Cs2LiAgBr3Cl (P4mm)

Cs2LiAgBr3Cl was modelled from Cs2LiAgBr4 (P4mm) by replacing 25% of the Br by Cl in an ordered pattern.

How was it computed?
VASP relaxed the cell in HSE06, with PBE PAW potentials (Li_sv, Cl, Br, Ag, Cs_sv), a 520 eV cutoff, Gaussian smearing of 0.02 eV, 25% exact exchange screened at 0.2 1/Å, and energies, forces and stresses corrected to twice the k-points along each axis by r2SCAN's change. A copy was also relaxed with r2SCAN (VASP) and the machine-learned potential MACE-MPA-0.

Computing times, on virtual CPUs of a shared AMD EPYC server
Method | k-points | One run
HSE06 (VASP) | 3×3×2 | 9.2 min on 2 CPUs
r2SCAN (VASP) | 5×5×3 | 4.3 min on 1 CPU
M11 (VASP) | 3×3×2 | 12 min on 4 CPUs
MACE-MPA-0 | n/a | under 1 s on 1 CPU
One run is the wall time to compute the 8-atom cell from scratch, at fixed geometry with those k-points, plus any analysis of its bands, orbitals and charges, which differs between methods. Semilocal runs correct the energies, forces and stresses of HSE06 (VASP) for a coarse k-mesh, and a single run's time leaves them out.

A machine-learned potential finds that this structure, once disturbed, distorts and gains at least 6 meV per atom. The formation energy's elemental references include the Br2 molecule. Optical values are for the mean permittivity over polarisations, from direct transitions, broadened by 0.1 eV or more, and lack excitons, local fields and phonons. They have a k-mesh of their own (10×10×6), which can leave them a few per cent off. For HSE06 they come from its own bands, often on a coarser mesh. The onset of absorption is not the band gap. In tests on known crystals, it was typically 23% too low in PBEsol and 8% too low in r2SCAN, but 9% too high with the hybrid HSE06. The HSE06 k-mesh is coarse, which can put its gap about 0.05 eV off.

What does the calculation predict?
Band gap (eV): HSE06 gives 3.28, r2SCAN gives 2.60
Formation energy (eV/atom): HSE06 gives −1.592, r2SCAN gives −1.706, MACE-MPA-0 gives −1.556
Volume per atom (Å³): HSE06 gives 34.76, r2SCAN gives 34.08, MACE-MPA-0 gives 35.70
Onset of strong absorption (10 per μm), in eV: HSE06 gives 5.16, r2SCAN gives 4.54

In HSE06 the gap is indirect; the conduction edge is mainly Ag s. M11 typically makes a semiconductor's gap 4.2 eV too wide. The hybrid M11 in the program VASP disagrees on the band gap, giving 8.05 eV.

What is known of its stability?
At 0 K, PBEsol in the program GPAW finds no imaginary vibration at the zone centre, though MACE-MPA-0 finds almost no stiffness against one strain.

Where are the atoms?
Tetragonal, P4mm (No. 99), with a = 5.246 Å, c = 10.103 Å
Li 1a (0, 0, 0.5950)
Cl 1a (0, 0, 0.3667)
Br 1b (1/2, 1/2, 0.0502), 2c (0, 1/2, 0.6815)
Ag 1b (1/2, 1/2, 0.7879)
Cs 1a (0, 0, 0.0108), 1b (1/2, 1/2, 0.4032)